Crystal record: LaSbN2I2 (Pmm2)

LaSbN2I2 was built from LaNbN2Br2 (Pmm2; itself made from HfNBr by substitution) by replacing Nb by Sb, then replacing Br by I.

The geometry is from PBE+D3(BJ) (VASP, 520 eV cutoff) under symmetry constraints. Single-point runs followed with r2SCAN+D4 (VASP).

Computing times, on virtual CPUs of a shared server
Method | k-points | One run
PBE+D3(BJ) (VASP) | 10×9×4 | 4.8 min on 1 CPU
r2SCAN+D4 (VASP) | 10×9×4 | 9 min on 2 CPUs
One run is the wall time to compute the 6-atom cell from scratch, at fixed geometry with those k-points, plus any analysis of its bands, orbitals and charges, which differs between methods.

A machine-learned potential finds that this structure, once disturbed, distorts and gains at least 156 meV per atom. The density of states is a broadened average over interpolated bands, and can be 20% or more from the value at the Fermi level itself. The orbitals' densities at the program's own Fermi level add up to more than the PBE+D3(BJ) density of states. Two such values in three are over 10% too low, and some by half. The formation energy's elemental references include the I2 molecule. A review of the runs doubts the density of states, as the average over energy may be far from the value at the Fermi level itself, and can even change the other way.

Property | PBE+D3(BJ) | r2SCAN+D4
Formation energy (eV/atom) | −0.524 | n/a
Volume per atom (Å³) | 26.64 | n/a
Density of states at E_F (states/eV per atom) | 0.29 | 0.22

It has no band gap in PBE+D3(BJ), and the states at the Fermi level are mainly I p and N p.

data_LaSbN2I2
_symmetry_space_group_name_H-M 'Pmm2'
_symmetry_Int_Tables_number 25
_cell_length_a 3.846
_cell_length_b 4.182
_cell_length_c 9.936
_cell_angle_alpha 90
_cell_angle_beta 90
_cell_angle_gamma 90
loop_
_atom_site_label
_atom_site_fract_x
_atom_site_fract_y
_atom_site_fract_z
N1 0.5 0.5 0.0067
N2 0 0 0.9466
I1 0.5 0.5 0.6631
I2 0 0 0.3751
Sb1 0 0.5 0.8963
La1 0.5 0 0.1122